Relaxed structures: NaAlSe2

A uniaxial stress strained NaAlSe2 along [110]. Positive strain is tensile. Indices refer to the conventional cell of the ordered crystal (I-42d). The atoms and the rest of the lattice relaxed, so that the only stress is the imposed one.

NaAlSe2 (I-42d), relaxed in HSE06:
{"group": "I-42d", "cell": {"a": 6.572, "c": 9.797}, "sites": [["Al", "4b", 0, 0, 0.5], ["Na", "4a", 0, 0, 0], ["Se", "8d", 0.1875, 0.75, 0.625]]}

NaAlSe2 (I-42d), -1.6% uniaxial strain along [110], relaxed in HSE06:
{"group": "Fdd2", "cell": {"a": 9.146, "b": 9.361, "c": 9.871}, "sites": [["Al", "8a", 0, 0, 0.499], ["Na", "8a", 0, 0, 0.0065], ["Se", "16b", 0.0299, 0.218, 0.6223]]}

NaAlSe2 (I-42d), -1.6% uniaxial strain along [110], relaxed in PBEsol:
{"group": "Fdd2", "cell": {"a": 9.234, "b": 9.551, "c": 9.32}, "sites": [["Al", "8a", 0, 0, 0.5023], ["Na", "8a", 0, 0, 0.9867], ["Se", "16b", 0.0283, 0.2814, 0.8805]]}

NaAlSe2 (I-42d), -1.6% uniaxial strain along [110], relaxed in r2SCAN:
{"group": "Fdd2", "cell": {"a": 9.182, "b": 9.439, "c": 9.643}, "sites": [["Al", "8a", 0, 0, 0.4984], ["Na", "8a", 0, 0, 0.0093], ["Se", "16b", 0.0292, 0.2182, 0.6211]]}

NaAlSe2 (I-42d), -0.8% uniaxial strain along [110], relaxed in HSE06:
{"group": "Fdd2", "cell": {"a": 9.221, "b": 9.327, "c": 9.839}, "sites": [["Al", "8a", 0, 0, 0.4995], ["Na", "8a", 0, 0, 0.0032], ["Se", "16b", 0.0306, 0.2184, 0.6236]]}

NaAlSe2 (I-42d), -0.8% uniaxial strain along [110], relaxed in PBEsol:
{"group": "Fdd2", "cell": {"a": 9.309, "b": 9.449, "c": 9.379}, "sites": [["Al", "8a", 0, 0, 0.5009], ["Na", "8a", 0, 0, 0.9944], ["Se", "16b", 0.0293, 0.2806, 0.8773]]}

NaAlSe2 (I-42d), -0.8% uniaxial strain along [110], relaxed in r2SCAN:
{"group": "Fdd2", "cell": {"a": 9.257, "b": 9.383, "c": 9.637}, "sites": [["Al", "8a", 0, 0, 0.4992], ["Na", "8a", 0, 0, 0.0046], ["Se", "16b", 0.03, 0.2187, 0.6231]]}

NaAlSe2 (I-42d), +0.8% uniaxial strain along [110], relaxed in HSE06:
{"group": "Fdd2", "cell": {"a": 9.262, "b": 9.369, "c": 9.751}, "sites": [["Al", "8a", 0, 0, 0.7495], ["Na", "8a", 0, 0, 0.2534], ["Se", "16b", 0.0308, 0.2182, 0.8736]]}

NaAlSe2 (I-42d), +0.8% uniaxial strain along [110], relaxed in PBEsol:
{"group": "Fdd2", "cell": {"a": 9.321, "b": 9.459, "c": 9.35}, "sites": [["Al", "8a", 0, 0, 0.7509], ["Na", "8a", 0, 0, 0.2444], ["Se", "16b", 0.0294, 0.2806, 0.1273]]}

NaAlSe2 (I-42d), +0.8% uniaxial strain along [110], relaxed in r2SCAN:
{"group": "Fdd2", "cell": {"a": 9.281, "b": 9.406, "c": 9.588}, "sites": [["Al", "8a", 0, 0, 0.7492], ["Na", "8a", 0, 0, 0.2547], ["Se", "16b", 0.0302, 0.2186, 0.8731]]}

NaAlSe2 (I-42d), +1.6% uniaxial strain along [110], relaxed in HSE06:
{"group": "Fdd2", "cell": {"a": 9.231, "b": 9.444, "c": 9.698}, "sites": [["Al", "8a", 0, 0, 0.749], ["Na", "8a", 0, 0, 0.2568], ["Se", "16b", 0.0304, 0.2176, 0.8721]]}

NaAlSe2 (I-42d), +1.6% uniaxial strain along [110], relaxed in PBEsol:
{"group": "Fdd2", "cell": {"a": 9.25, "b": 9.534, "c": 9.326}, "sites": [["Al", "8a", 0, 0, 0.7521], ["Na", "8a", 0, 0, 0.2381], ["Se", "16b", 0.0285, 0.2812, 0.1299]]}

NaAlSe2 (I-42d), +1.6% uniaxial strain along [110], relaxed in r2SCAN:
{"group": "Fdd2", "cell": {"a": 9.234, "b": 9.481, "c": 9.547}, "sites": [["Al", "8a", 0, 0, 0.7484], ["Na", "8a", 0, 0, 0.2594], ["Se", "16b", 0.0296, 0.2181, 0.8711]]}

NaAlSe2 (I-42d), +1.6% uniaxial strain along [110], other dimensions held, relaxed in HSE06:
{"group": "Fdd2", "cell": {"a": 9.295, "b": 9.444, "c": 9.797}, "sites": [["Al", "8a", 0, 0, 0.7494], ["Na", "8a", 0, 0, 0.2544], ["Se", "16b", 0.0316, 0.2171, 0.8731]]}

NaAlSe2 (I-42d), +1.6% uniaxial strain along [110], other dimensions held, relaxed in PBEsol:
{"group": "Fdd2", "cell": {"a": 9.384, "b": 9.534, "c": 9.37}, "sites": [["Al", "8a", 0, 0, 0.749], ["Na", "8a", 0, 0, 0.2559], ["Se", "16b", 0.0304, 0.2183, 0.8725]]}

NaAlSe2 (I-42d), +1.6% uniaxial strain along [110], other dimensions held, relaxed in r2SCAN:
{"group": "Fdd2", "cell": {"a": 9.332, "b": 9.481, "c": 9.616}, "sites": [["Al", "8a", 0, 0, 0.7491], ["Na", "8a", 0, 0, 0.2553], ["Se", "16b", 0.0311, 0.2175, 0.8728]]}
